Relaxed structures: GaSb

In GaSb, a fraction x of the Sb atoms was replaced by As. Every composition used one cell of 8 atoms with 4 of these sites, and the atoms and the lattice relaxed.

GaSb (F-43m), relaxed in WC (GPAW):
{"group": "F-43m", "cell": {"a": 6.116}, "sites": [["Ga", "4a", 0, 0, 0], ["Sb", "4c", 0.25, 0.25, 0.25]]}

Ga4Sb3As (P-43m), relaxed in PBE (VASP):
{"group": "P-43m", "cell": {"a": 6.102}, "sites": [["As", "1a", 0, 0, 0], ["Ga", "4e", 0.2413, 0.2413, 0.7587], ["Sb", "3c", 0, 0.5, 0.5]]}

Ga4Sb3As (P-43m), relaxed in WC (GPAW):
{"group": "P-43m", "cell": {"a": 6.012}, "sites": [["As", "1a", 0, 0, 0], ["Ga", "4e", 0.2415, 0.2415, 0.7585], ["Sb", "3c", 0, 0.5, 0.5]]}

Ga2SbAs (P-4m2), relaxed in WC (GPAW):
{"group": "P-4m2", "cell": {"a": 4.175, "c": 5.91}, "sites": [["As", "1c", 0.5, 0.5, 0.5], ["Ga", "2g", 0, 0.5, 0.2664], ["Sb", "1a", 0, 0, 0]]}

Ga4SbAs3 (P-43m), relaxed in PBE (VASP):
{"group": "P-43m", "cell": {"a": 5.869}, "sites": [["As", "3d", 0, 0, 0.5], ["Ga", "4e", 0.2418, 0.2418, 0.2418], ["Sb", "1b", 0.5, 0.5, 0.5]]}

Ga4SbAs3 (P-43m), relaxed in WC (GPAW):
{"group": "P-43m", "cell": {"a": 5.8}, "sites": [["As", "3d", 0, 0, 0.5], ["Ga", "4e", 0.2421, 0.2421, 0.2421], ["Sb", "1b", 0.5, 0.5, 0.5]]}
